Relaxed structures: Zr2VRu3Si3

In Zr2VRu3Si3, every Zr atom was replaced by Nb, Hf or Ta. Each began in the structure of Zr2VRu3Si3, and the atoms and the lattice relaxed within its symmetry.

Ta2VRu3Si3 (Amm2), held on the lattice of Zr2VRu3Si3, spin-polarized, relaxed in PBEsol (Quantum ESPRESSO):
{"group": "Amm2", "cell": {"a": 3.635, "b": 11.086, "c": 6.612}, "sites": [["Ru", "2a", 0, 0, 0.2417], ["Ru", "4d", 0, 0.1271, 0.8771], ["Si", "2b", 0.5, 0, 0.9895], ["Si", "4d", 0, 0.1588, 0.5043], ["Ta", "4e", 0.5, 0.2078, 0.2104], ["V", "2b", 0.5, 0, 0.5851]]}
